Monoclinic TiPtNi2Si4 from first principles

The starting structure is that of NiSi (Pnma), with 1/4 of the Ni replaced by Pt and 1/4 of the Ni replaced by Ti in one ordered arrangement.

Method
PBEsol: plane-wave DFT (VASP), gave the structure
PET-OMat-S: machine-learned potential, relaxed for itself

Computing times, on virtual CPUs of a shared server
Method | k-points | One run
PBEsol (VASP) | 7×13×6 | 4.5 min on 1 CPU
PET-OMat-S | n/a | under 1 s on 1 CPU
One run is the wall time to compute the 8-atom cell from scratch, at fixed geometry with those k-points, plus any analysis of its bands, orbitals and charges, which differs between methods.

The density of states is a broadened average over interpolated bands, and can be 20% or more from the value at the Fermi level itself. The properties listed below are for a state with no moment on Ni. The k-mesh alone can make changes of about 3% in the density of states, so its trend here is hardly resolved.

Structure
The crystal is monoclinic (Pm). Its primitive cell in extended XYZ format, in Å:
8
Lattice="-0.088 0 -5.6347 0 3.0764 0 6.1647 0 0.0025" pbc="T T T"
Si 3.21 1.538 -4.703
Si 2.508 0 -1.032
Si 5.923 1.538 -1.814
Si 0.458 0 -3.776
Ti 4.212 0 -2.859
Ni 1.933 1.538 -2.777
Ni 1.072 1.538 -5.585
Pt 4.903 0 -5.617

Stability
At 0 K, PET-OMat-S finds no imaginary vibration in a supercell of 16 atoms.

Properties
Property | PBEsol | PET-OMat-S
Formation energy (eV/atom) | −0.551 | −0.477
Volume per atom (Å³) | 13.36 | 13.85
Bulk modulus (GPa) | n/a | 148
Density of states at E_F (states/eV per atom) | 0.50 | n/a

It has no band gap in PBEsol, and the states at the Fermi level are mainly Ti d and Ni d. Local-orbital PBE in the program CP2K has no result, as it relaxes the parent to another structure.